Relaxed structures: Rb3MoO3F3

In Rb3MoO3F3, every Mo atom was replaced by Cr or W. Each began in the structure of Rb3MoO3F3, and the atoms and the lattice relaxed within its symmetry.

Rb3MoO3F3 (R3), relaxed in HSE06 (our DFT code):
{"group": "R3", "cell": {"a": 6.503, "c": 15.909}, "sites": [["F", "9b", 0.1365, 0.7265, 0.3104], ["Mo", "3a", 0, 0, 0.7363], ["O", "9b", 0.0639, 0.4684, 0.4503], ["Rb", "3a", 0, 0, 0.2264], ["Rb", "3a", 0, 0, 0.4899], ["Rb", "3a", 0, 0, 0.9859]]}

Rb3MoO3F3 (R3), relaxed in HISS (our DFT code):
{"group": "R3", "cell": {"a": 6.462, "c": 15.831}, "sites": [["F", "9b", 0.06, 0.8035, 0.3561], ["Mo", "3a", 0, 0, 0.2636], ["O", "9b", 0.1349, 0.3972, 0.8831], ["Rb", "3a", 0, 0, 0.0133], ["Rb", "3a", 0, 0, 0.5102], ["Rb", "3a", 0, 0, 0.7743]]}

Rb3MoO3F3 (R3), relaxed in optB88-vdW (SIESTA):
{"group": "R3", "cell": {"a": 6.499, "c": 15.485}, "sites": [["F", "9b", 0.1335, 0.7257, 0.3089], ["Mo", "3a", 0, 0, 0.7375], ["O", "9b", 0.057, 0.4646, 0.4542], ["Rb", "3a", 0, 0, 0.2281], ["Rb", "3a", 0, 0, 0.4848], ["Rb", "3a", 0, 0, 0.9811]]}

Rb3CrO3F3 (R3), relaxed in PBEsol (our DFT code):
{"group": "R3", "cell": {"a": 6.339, "c": 15.221}, "sites": [["Cr", "3a", 0, 0, 0.7385], ["F", "9b", 0.1423, 0.7353, 0.3118], ["O", "9b", 0.0701, 0.4809, 0.4503], ["Rb", "3a", 0, 0, 0.2277], ["Rb", "3a", 0, 0, 0.4877], ["Rb", "3a", 0, 0, 0.9807]]}

Rb3CrO3F3 (R3), relaxed in r2SCAN (our DFT code):
{"group": "R3", "cell": {"a": 6.359, "c": 15.252}, "sites": [["Cr", "3a", 0, 0, 0.739], ["F", "9b", 0.1483, 0.7419, 0.3126], ["O", "9b", 0.0703, 0.4871, 0.4506], ["Rb", "3a", 0, 0, 0.2273], ["Rb", "3a", 0, 0, 0.4855], ["Rb", "3a", 0, 0, 0.9792]]}

Rb3CrO3F3 (R3), relaxed in HISS (our DFT code):
{"group": "R3", "cell": {"a": 6.367, "c": 15.331}, "sites": [["Cr", "3a", 0, 0, 0.7389], ["F", "9b", 0.1433, 0.7357, 0.3124], ["O", "9b", 0.0753, 0.2558, 0.7824], ["Rb", "3a", 0, 0, 0.2274], ["Rb", "3a", 0, 0, 0.4892], ["Rb", "3a", 0, 0, 0.9808]]}

Rb3WO3F3 (R3), relaxed in HISS (our DFT code):
{"group": "R3", "cell": {"a": 6.464, "c": 15.905}, "sites": [["F", "9b", 0.14, 0.7277, 0.311], ["O", "9b", 0.0613, 0.4664, 0.4509], ["Rb", "3a", 0, 0, 0.2241], ["Rb", "3a", 0, 0, 0.488], ["Rb", "3a", 0, 0, 0.9875], ["W", "3a", 0, 0, 0.7356]]}

Rb3WO3F3 (R3), relaxed in optB88-vdW (SIESTA):
{"group": "R3", "cell": {"a": 6.501, "c": 15.555}, "sites": [["F", "9b", 0.1355, 0.7259, 0.3092], ["O", "9b", 0.0562, 0.463, 0.4547], ["Rb", "3a", 0, 0, 0.2272], ["Rb", "3a", 0, 0, 0.4836], ["Rb", "3a", 0, 0, 0.9816], ["W", "3a", 0, 0, 0.7368]]}

Rb3CrO3F3 (R3), held on the lattice of Rb3MoO3F3, relaxed in HSE06 (our DFT code):
{"group": "R3", "cell": {"a": 6.503, "c": 15.911}, "sites": [["Cr", "3a", 0, 0, 0.7368], ["F", "9b", 0.1406, 0.7304, 0.3119], ["O", "9b", 0.07, 0.2519, 0.7791], ["Rb", "3a", 0, 0, 0.2308], ["Rb", "3a", 0, 0, 0.4952], ["Rb", "3a", 0, 0, 0.9851]]}

Rb3CrO3F3 (R3), held on the lattice of Rb3MoO3F3, relaxed in PBEsol (our DFT code):
{"group": "R3", "cell": {"a": 6.439, "c": 15.711}, "sites": [["Cr", "3a", 0, 0, 0.7368], ["F", "9b", 0.1409, 0.7316, 0.3116], ["O", "9b", 0.073, 0.2586, 0.7803], ["Rb", "3a", 0, 0, 0.2293], ["Rb", "3a", 0, 0, 0.4937], ["Rb", "3a", 0, 0, 0.9852]]}

Rb3CrO3F3 (R3), held on the lattice of Rb3MoO3F3, relaxed in r2SCAN (our DFT code):
{"group": "R3", "cell": {"a": 6.48, "c": 15.654}, "sites": [["Cr", "3a", 0, 0, 0.7378], ["F", "9b", 0.1472, 0.7381, 0.3125], ["O", "9b", 0.0755, 0.4878, 0.4482], ["Rb", "3a", 0, 0, 0.2286], ["Rb", "3a", 0, 0, 0.4909], ["Rb", "3a", 0, 0, 0.9815]]}

Rb3CrO3F3 (R3), held on the lattice of Rb3MoO3F3, relaxed in HISS (our DFT code):
{"group": "R3", "cell": {"a": 6.461, "c": 15.834}, "sites": [["Cr", "3a", 0, 0, 0.737], ["F", "9b", 0.1408, 0.7306, 0.312], ["O", "9b", 0.0697, 0.2512, 0.779], ["Rb", "3a", 0, 0, 0.23], ["Rb", "3a", 0, 0, 0.4953], ["Rb", "3a", 0, 0, 0.9855]]}
